Relaxed structures: Cu2SnTe3

Films of Cu2SnTe3 with (100) faces were cut to different thicknesses. Each has the bulk's composition, and bare surfaces. The in-plane lattice was held at the bulk's, and all atoms relaxed.

The (100) surface of Cu2SnTe3 (Imm2), 4.3 Å film, relaxed in r2SCAN:
12
Lattice="6.0817 0 0 0 12.985 0 0 0 15.1619" pbc="T T F"
Te 1.635 4.126 6.218
Te 1.635 8.859 6.218
Te 1.785 0 6.417
Sn 2.689 6.492 7.072
Cu 2.802 2.171 7.286
Cu 2.802 10.814 7.286
Cu 5.842 4.322 7.876
Cu 5.842 8.663 7.876
Sn 5.73 0 8.09
Te 4.825 6.492 8.745
Te 4.676 2.367 8.943
Te 4.676 10.618 8.943

The (100) surface of Cu2SnTe3 (Imm2), 4.3 Å film, relaxed in PBEsol (doubtful: this method may have relaxed the cell to another structure than the given one):
12
Lattice="6.024 0 0 0 12.8825 0 0 0 15.1619" pbc="T T F"
Te 1.663 4.051 6.215
Te 1.663 8.832 6.215
Te 1.818 0 6.357
Cu 2.836 2.118 7.294
Cu 2.836 10.765 7.294
Sn 2.404 6.441 7.415
Sn 5.416 0 7.747
Cu 5.848 4.323 7.868
Cu 5.848 8.559 7.868
Te 4.83 6.441 8.805
Te 4.675 2.391 8.947
Te 4.675 10.492 8.947

The (100) surface of Cu2SnTe3 (Imm2), 6.5 Å film, relaxed in r2SCAN:
18
Lattice="6.0817 0 0 0 12.985 0 0 0 17.3238" pbc="T T F"
Te 1.635 0 6.345
Te 1.382 4.189 6.37
Te 1.382 8.796 6.37
Sn 2.878 6.492 6.569
Cu 2.692 2.173 7.114
Cu 2.692 10.812 7.114
Sn 0.135 0 8.662
Te 4.65 2.347 8.662
Cu 0.233 4.351 8.662
Te 4.819 6.492 8.662
Cu 0.233 8.634 8.662
Te 4.65 10.638 8.662
Cu 2.692 2.173 10.209
Cu 2.692 10.812 10.209
Sn 2.878 6.492 10.755
Te 1.635 0 10.979
Te 1.382 4.189 10.954
Te 1.382 8.796 10.954

The (100) surface of Cu2SnTe3 (Imm2), 6.5 Å film, relaxed in PBEsol:
18
Lattice="6.024 0 0 0 12.8825 0 0 0 17.3238" pbc="T T F"
Te 1.631 0 6.35
Te 1.352 4.134 6.374
Te 1.352 8.749 6.374
Sn 2.829 6.441 6.625
Cu 2.651 2.152 7.16
Cu 2.651 10.731 7.16
Sn 0.137 0 8.662
Te 4.615 2.356 8.662
Cu 0.274 4.325 8.662
Te 4.816 6.441 8.662
Cu 0.274 8.557 8.662
Te 4.615 10.526 8.662
Cu 2.651 2.152 10.164
Cu 2.651 10.731 10.164
Sn 2.829 6.441 10.699
Te 1.352 4.134 10.95
Te 1.352 8.749 10.95
Te 1.631 0 10.974

The (100) surface of Cu2SnTe3 (Imm2), 8.6 Å film, relaxed in r2SCAN:
24
Lattice="6.0817 0 0 0 12.985 0 0 0 19.4857" pbc="T T F"
Te 1.638 0 6.248
Sn 3.117 6.492 6.337
Te 1.329 4.308 6.475
Te 1.329 8.677 6.475
Cu 2.598 2.211 7.006
Cu 2.598 10.774 7.006
Sn 6.067 0 8.449
Te 4.532 2.365 8.595
Te 4.532 10.62 8.595
Cu 0.132 4.353 8.723
Cu 0.132 8.632 8.723
Te 4.772 6.492 8.75
Te 1.731 0 10.735
Cu 3.173 2.139 10.763
Cu 3.173 10.846 10.763
Te 1.491 4.128 10.891
Te 1.491 8.857 10.891
Sn 3.026 6.492 11.036
Cu 5.638 4.281 12.479
Cu 5.638 8.704 12.479
Te 4.37 2.184 13.011
Te 4.37 10.801 13.011
Sn 0.077 0 13.149
Te 4.679 6.492 13.238

The (100) surface of Cu2SnTe3 (Imm2), 8.6 Å film, relaxed in PBEsol:
24
Lattice="6.024 0 0 0 12.8825 0 0 0 19.4857" pbc="T T F"
Te 1.634 0 6.279
Sn 3.163 6.441 6.32
Te 1.315 4.301 6.517
Te 1.315 8.581 6.517
Cu 2.543 2.201 7.034
Cu 2.543 10.682 7.034
Sn 5.992 0 8.473
Te 4.47 2.378 8.597
Te 4.47 10.504 8.597
Cu 0.134 4.32 8.743
Cu 0.134 8.562 8.743
Te 4.752 6.441 8.759
Te 1.74 0 10.726
Cu 3.146 2.121 10.742
Cu 3.146 10.762 10.742
Te 1.458 4.063 10.889
Te 1.458 8.819 10.889
Sn 2.98 6.441 11.013
Cu 5.555 4.24 12.452
Cu 5.555 8.642 12.452
Te 4.327 2.14 12.969
Te 4.327 10.743 12.969
Sn 0.151 0 13.166
Te 4.646 6.441 13.207
